Relaxed structures: Rb2KTlI4

One point defect at a time was put into Rb2KTlI4: I vacancy (next to 2 K, 3 Rb and 1 Tl); Tl interstitial; Li interstitial. The perfect cell has 32 atoms. Its lattice was held, and the atoms relaxed.

Rb2KTlI4 (P2/m), relaxed in HSE06:
{"group": "P2/m", "cell": {"a": 8.923, "b": 5.151, "c": 8.927, "beta": 109.44}, "sites": [["I", "2m", 0.2613, 0, 0.7537], ["I", "2n", 0.2612, 0.5, 0.2536], ["K", "1e", 0.5, 0.5, 0], ["Rb", "1a", 0, 0, 0], ["Rb", "1f", 0, 0.5, 0.5], ["Tl", "1g", 0.5, 0, 0.5]]}

A neutral I vacancy (next to 2 K, 3 Rb and 1 Tl) in Rb2KTlI4 (P2/m), 32-atom cell, spin-polarized, relaxed in HSE06:
31
Lattice="5.952 0 8.4192 -8.9232 10.3022 -0.0008 -8.9232 -10.3022 -0.0008" pbc="T T T"
K -4.413 -2.636 0.026
K -13.365 -2.539 0.02
Rb -8.934 0 0
K -13.365 2.539 0.02
K -4.413 2.636 0.026
I -11.884 0 1.985
I -3.062 0 2.043
I -7.363 -7.708 2.128
I -3.049 -5.168 2.079
I -7.317 -2.554 2.087
I -7.317 2.554 2.087
I -3.049 5.168 2.079
I -7.363 7.708 2.128
Tl -5.941 -5.18 4.2
Rb -1.456 -2.585 4.173
Rb -10.438 -2.533 4.193
Tl -5.945 0 4.205
Rb -10.438 2.533 4.193
Rb -1.456 2.585 4.173
Tl -5.941 5.18 4.2
Tl 2.517 0 4.526
I -4.574 -7.711 6.315
I -8.822 -5.157 6.337
I -4.492 -2.558 6.253
I -8.809 0 6.33
I -4.492 2.558 6.253
I -8.822 5.157 6.337
I -4.574 7.711 6.315
Rb -2.964 -5.145 8.409
Rb -11.87 0 8.403
Rb -2.964 5.145 8.409

A neutral I vacancy (next to 2 K, 3 Rb and 1 Tl) in Rb2KTlI4 (P2/m), 32-atom cell, spin-polarized, relaxed in PBEsol:
31
Lattice="5.817 0 8.2278 -8.7187 10.0612 -0.0022 -8.7187 -10.0612 -0.0022" pbc="T T T"
K -13.059 -2.492 0.013
Rb -8.76 0 0.012
K -13.059 2.492 0.013
I -2.993 -5.023 2.038
I -11.685 0 1.993
I -2.997 0 2.011
I -2.993 5.023 2.038
I -7.159 -7.542 2.109
I -7.14 -2.503 2.068
I -7.14 2.503 2.068
I -7.159 7.542 2.109
Tl -5.802 -5.042 4.1
Rb -10.185 -2.487 4.092
Rb -1.42 -2.52 4.101
Tl -5.799 0 4.101
Rb -10.185 2.487 4.092
Rb -1.42 2.52 4.101
Tl -5.802 5.042 4.1
Tl 2.527 0 4.386
I -4.474 -7.545 6.121
I -4.422 -2.51 6.098
I -4.422 2.51 6.098
I -4.474 7.545 6.121
I -8.602 -5.024 6.183
I -8.587 0 6.171
I -8.602 5.024 6.183
Rb -2.894 -5.039 8.219
K 1.49 -2.547 8.222
Rb -11.595 0 8.209
K 1.49 2.547 8.222
Rb -2.894 5.039 8.219

A neutral I vacancy (next to 2 K, 3 Rb and 1 Tl) in Rb2KTlI4 (P2/m), 32-atom cell, spin-polarized, relaxed in r2SCAN:
31
Lattice="5.9105 0 8.3645 -8.8609 10.2281 -0.0009 -8.8609 -10.2281 -0.0009" pbc="T T T"
K -4.392 -2.597 0.007
K -13.268 -2.529 0.018
Rb -8.876 0 0.001
K -13.268 2.529 0.018
K -4.392 2.597 0.007
I -11.829 0 1.987
I -3.038 0 2.028
I -7.296 -7.657 2.112
I -3.03 -5.11 2.065
I -7.266 -2.54 2.082
I -7.266 2.54 2.082
I -3.03 5.11 2.065
I -7.296 7.657 2.112
Tl -5.895 -5.138 4.167
Rb -1.432 -2.553 4.163
Rb -10.363 -2.522 4.163
Tl -5.904 0 4.178
Rb -10.363 2.522 4.163
Rb -1.432 2.553 4.163
Tl -5.895 5.138 4.167
Tl 2.478 0 4.513
I -4.474 -2.547 6.213
I -4.474 2.547 6.213
I -4.541 -7.66 6.261
I -8.756 -5.113 6.298
I -8.737 0 6.286
I -8.756 5.113 6.298
I -4.541 7.66 6.261
Rb -11.78 0 8.342
Rb -2.945 -5.114 8.355
Rb -2.945 5.114 8.355

A neutral Tl interstitial in Rb2KTlI4 (P2/m), 32-atom cell, spin-polarized, relaxed in HSE06:
33
Lattice="5.952 0 8.4192 -8.9232 10.3022 -0.0008 -8.9232 -10.3022 -0.0008" pbc="T T T"
Rb -8.918 -10.294 0.003
Rb -8.972 -4.837 0.05
K -4.412 -2.607 0.036
Rb -8.921 0 -0.001
K -4.467 2.616 0.108
I -7.451 7.512 1.727
I -7.622 -7.52 1.905
I -11.854 -0.11 1.949
I -11.951 5.087 2.042
I -3.062 -0.026 2.071
I -3.145 5.244 2.136
I -7.262 -2.537 2.186
I -7.346 2.543 2.232
Tl -5.294 -8.909 3.789
Rb -1.484 -2.608 4.137
Tl -5.883 -5.197 4.182
Rb -10.329 -2.597 4.245
Tl -5.946 0.003 4.208
Rb -1.563 2.6 4.163
Tl -6.017 5.206 4.246
Rb -10.413 2.604 4.28
Tl -6.603 8.878 4.641
I -4.552 -2.54 6.187
I -4.624 2.538 6.231
I -8.759 -5.243 6.278
I -8.83 0.025 6.341
I 0.045 -5.096 6.38
I -0.042 0.112 6.459
I -4.247 7.533 6.521
I -4.45 -7.506 6.688
K -7.434 -2.616 8.306
K -7.476 2.6 8.377
Rb -2.925 4.839 8.371

A neutral Tl interstitial in Rb2KTlI4 (P2/m), 32-atom cell, spin-polarized, relaxed in PBEsol:
33
Lattice="5.817 0 8.2278 -8.7187 10.0612 -0.0022 -8.7187 -10.0612 -0.0022" pbc="T T T"
Rb -8.719 -10.057 0
Rb -8.776 -4.677 0.049
K -4.299 -2.54 0.011
K -4.384 2.56 0.133
I -7.27 7.311 1.661
I -7.467 -7.32 1.848
I -11.598 -0.09 1.924
I -3.01 -0.025 2.033
I -11.674 4.976 1.991
I -3.091 5.14 2.102
I -7.06 -2.48 2.152
I -7.183 2.475 2.23
Tl -5.207 -8.677 3.721
Rb -1.418 -2.543 4.03
Tl -5.729 -5.117 4.07
Rb -10.069 -2.534 4.146
Tl -5.811 -0.002 4.111
Rb -1.547 2.545 4.067
Rb -10.21 2.54 4.197
Tl -5.898 5.121 4.164
Tl -6.422 8.637 4.513
I -4.446 -2.479 6
I -8.534 -5.131 6.123
I -4.555 2.477 6.062
I 0.047 -4.978 6.237
I -8.611 0.027 6.192
I -0.008 0.109 6.282
I -4.131 7.322 6.377
I -4.359 -7.31 6.558
K -7.242 -2.551 8.096
Rb -2.895 0 8.219
K -7.315 2.539 8.207
Rb -2.848 4.672 8.177

A neutral Tl interstitial in Rb2KTlI4 (P2/m), 32-atom cell, spin-polarized, relaxed in r2SCAN:
33
Lattice="5.9105 0 8.3645 -8.8609 10.2281 -0.0009 -8.8609 -10.2281 -0.0009" pbc="T T T"
K -4.375 -2.572 0.004
Rb 0.002 0.001 0.003
Rb -8.911 -4.791 0.055
K -4.455 2.604 0.132
I -7.369 7.448 1.692
I -7.586 -7.467 1.902
I -11.778 -0.137 1.935
I -11.857 5.075 2.016
I -3.046 -0.025 2.055
I -3.124 5.212 2.122
I -7.19 -2.519 2.167
I -7.312 2.52 2.24
Tl -5.252 -8.835 3.769
Tl -5.828 -5.176 4.148
Rb -1.428 -2.575 4.104
Rb -1.574 2.584 4.144
Rb -10.239 -2.581 4.215
Tl -5.905 -0.001 4.182
Tl -5.986 5.182 4.22
Rb -10.385 2.576 4.257
Tl -6.556 8.823 4.597
I -4.498 -2.522 6.125
I -8.692 -5.21 6.237
I -4.619 2.518 6.196
I 0.041 -5.076 6.347
I -8.767 0.027 6.305
I -0.031 0.139 6.42
I -4.217 7.469 6.467
I -4.441 -7.449 6.67
K -7.359 -2.602 8.227
Rb -2.902 4.788 8.312
Rb -2.947 0 8.363
K -7.436 2.572 8.357

A neutral Li interstitial in Rb2KTlI4 (P2/m), 32-atom cell, spin-polarized, relaxed in HSE06:
33
Lattice="5.952 0 8.4192 -8.9232 10.3022 -0.0008 -8.9232 -10.3022 -0.0008" pbc="T T T"
I -7.239 -7.476 1.916
I -7.239 -2.67 1.916
I -11.896 0.068 1.913
I -2.973 0.088 1.913
I -11.969 -5.073 2.031
I -3.251 -5.073 1.957
I -7.303 2.75 2.043
I -7.303 7.708 2.043
Li -5.976 -5.073 2.583
Rb -10.337 -2.511 4.057
Rb -1.444 -2.473 4.085
Tl -14.757 0.04 4.074
Tl -5.833 0.116 4.075
Rb -10.367 2.629 4.084
Rb -1.414 2.667 4.058
Tl -5.889 5.229 4.127
Tl -5.936 -5.073 5.517
I -4.489 2.616 6.148
I -4.489 7.842 6.148
I -4.36 -8.027 6.205
I -4.36 -2.119 6.205
I -8.733 0.013 6.179
I 0.19 0.143 6.18
I -8.846 5.229 6.231
I -0.252 5.229 6.359
Rb -3.101 -5.073 8.176
K 1.552 -2.418 8.192
K -7.371 2.574 8.191
K -7.357 -2.569 8.302
K 1.567 2.725 8.303
Rb -11.709 -0.023 8.381
Rb -2.786 0.179 8.382
Rb -3.14 5.229 8.386

A neutral Li interstitial in Rb2KTlI4 (P2/m), 32-atom cell, spin-polarized, relaxed in PBEsol:
33
Lattice="5.817 0 8.2278 -8.7187 10.0612 -0.0022 -8.7187 -10.0612 -0.0022" pbc="T T T"
I -7.074 -7.346 1.885
I -3.165 -4.954 1.942
I -7.074 -2.562 1.885
I -11.634 0.073 1.868
I -2.916 0.079 1.871
I -11.72 -4.954 1.997
I -7.115 2.713 2.015
I -7.115 7.501 2.015
Li -5.857 -4.954 2.524
Tl -14.435 0.031 3.938
Tl -5.716 0.121 3.94
Rb -10.096 -2.445 3.955
Rb -1.406 -2.419 4.001
Rb -10.125 2.572 3.999
Rb -1.378 2.597 3.957
Tl -5.746 5.107 4.063
Tl -5.794 -4.954 5.401
I -8.511 0.019 6.021
I 0.208 0.133 6.023
I -4.386 2.545 5.977
I -4.386 7.669 5.977
I -4.294 -7.851 6.051
I -4.294 -2.058 6.051
I -8.627 5.107 6.111
I -0.231 5.107 6.218
Rb -3.034 -4.954 8
K 1.528 -2.367 8.009
K -7.19 2.519 8.007
K -7.186 -2.504 8.109
K 1.533 2.657 8.112
Rb -11.43 -0.04 8.185
Rb -2.711 0.193 8.187
Rb -3.081 5.107 8.189

A neutral Li interstitial in Rb2KTlI4 (P2/m), 32-atom cell, spin-polarized, relaxed in r2SCAN:
33
Lattice="5.9105 0 8.3645 -8.8609 10.2281 -0.0009 -8.8609 -10.2281 -0.0009" pbc="T T T"
I -7.198 -7.446 1.914
I -7.198 -2.627 1.914
I -11.821 0.07 1.886
I -2.96 0.084 1.887
I -11.89 -5.037 2.016
I -3.222 -5.037 1.967
I -7.231 2.751 2.027
I -7.231 7.632 2.027
Li -5.946 -5.037 2.607
Rb -10.273 -2.481 4.025
Tl -14.668 0.036 4.021
Tl -5.808 0.119 4.022
Rb -1.412 2.636 4.026
Rb -1.423 -2.458 4.052
Rb -10.284 2.613 4.051
Tl -5.833 5.192 4.12
Tl -5.899 -5.037 5.511
I -8.666 0.019 6.138
I 0.195 0.136 6.139
I -4.457 2.589 6.109
I -4.457 7.794 6.109
I -4.329 -7.979 6.154
I -4.329 -2.094 6.154
I -8.776 5.192 6.201
I -0.268 5.192 6.315
Rb -3.081 -5.037 8.117
K 1.541 -2.41 8.146
K -7.32 2.565 8.145
K -7.298 -2.556 8.226
K 1.563 2.711 8.227
Rb -11.618 -0.032 8.334
Rb -2.757 0.187 8.335
Rb -3.136 5.192 8.336
